Relaxed structures: AlGaMgS4

In a sheet of AlGaMgS4, every Mg atom was replaced by Cu or Cd. Each began in the structure of AlGaMgS4, and the atoms and the in-plane lattice relaxed within its symmetry.

A sheet of AlGaMgS4, relaxed in PBE (GPAW):
7
Lattice="3.7585 0 0 -1.8793 3.255 0 0 0 22.2645" pbc="T T F"
S 0 0 6.459
Ga 0 2.17 7.42
S 0 2.17 9.714
Al 0 0 11.098
S 1.879 1.085 12.205
Mg 1.879 1.085 14.963
S 0 0 15.773

A sheet of AlGaMgS4, relaxed in optB88-vdW (CP2K):
7
Lattice="3.7508 0 0 -1.8754 3.2482 0 0 0 22.2645" pbc="T T F"
S 0 0 6.478
Ga 0 2.165 7.435
S 0 2.165 9.721
Al 0 0 11.095
S 1.875 1.083 12.203
Mg 1.875 1.083 14.928
S 0 0 15.772

A sheet of AlGaCuS4, relaxed in PBE (GPAW):
7
Lattice="3.6239 0 0 -1.8119 3.1384 0 0 0 22.253" pbc="T T F"
S 0 0 6.362
Ga 0 2.092 7.43
S 0 2.092 9.695
Al 0 0 11.151
S 1.812 1.046 12.282
Cu 1.812 1.046 14.993
S 0 0 15.684

A sheet of AlGaCuS4, relaxed in optB88-vdW (CP2K):
7
Lattice="3.6055 0 0 -1.8028 3.1225 0 0 0 22.253" pbc="T T F"
S 0 0 6.386
Ga 0 2.082 7.455
S 0 2.082 9.714
Al 0 0 11.165
S 1.803 1.041 12.3
Cu 1.803 1.041 14.895
S 0 0 15.681

A sheet of AlGaCdS4, relaxed in PBE (GPAW):
7
Lattice="3.7746 0 0 -1.8873 3.2689 0 0 0 22.4732" pbc="T T F"
S 0 0 6.542
Ga 0 2.179 7.479
S 0 2.179 9.786
Al 0 0 11.14
S 1.887 1.09 12.258
Cd 1.887 1.09 15.042
S 0 0 16.113

A sheet of AlGaCdS4, relaxed in optB88-vdW (CP2K):
7
Lattice="3.7548 0 0 -1.8774 3.2517 0 0 0 22.4732" pbc="T T F"
S 0 0 6.544
Ga 0 2.168 7.49
S 0 2.168 9.781
Al 0 0 11.129
S 1.877 1.084 12.246
Cd 1.877 1.084 15.006
S 0 0 16.165

A sheet of AlGaCdS4, held on the lattice of AlGaMgS4, relaxed in PBE (GPAW):
7
Lattice="3.7526 0 0 -1.8763 3.2499 0 0 0 22.2645" pbc="T T F"
S 0 0 6.421
Ga 0 2.167 7.37
S 0 2.167 9.677
Al 0 0 11.034
S 1.876 1.083 12.161
Cd 1.876 1.083 14.936
S 0 0 16.033

A sheet of AlGaCdS4, held on the lattice of AlGaMgS4, relaxed in optB88-vdW (CP2K):
7
Lattice="3.7502 0 0 -1.8751 3.2478 0 0 0 22.2645" pbc="T T F"
S 0 0 6.423
Ga 0 2.165 7.367
S 0 2.165 9.668
Al 0 0 11.024
S 1.875 1.083 12.148
Cd 1.875 1.083 14.918
S 0 0 16.085
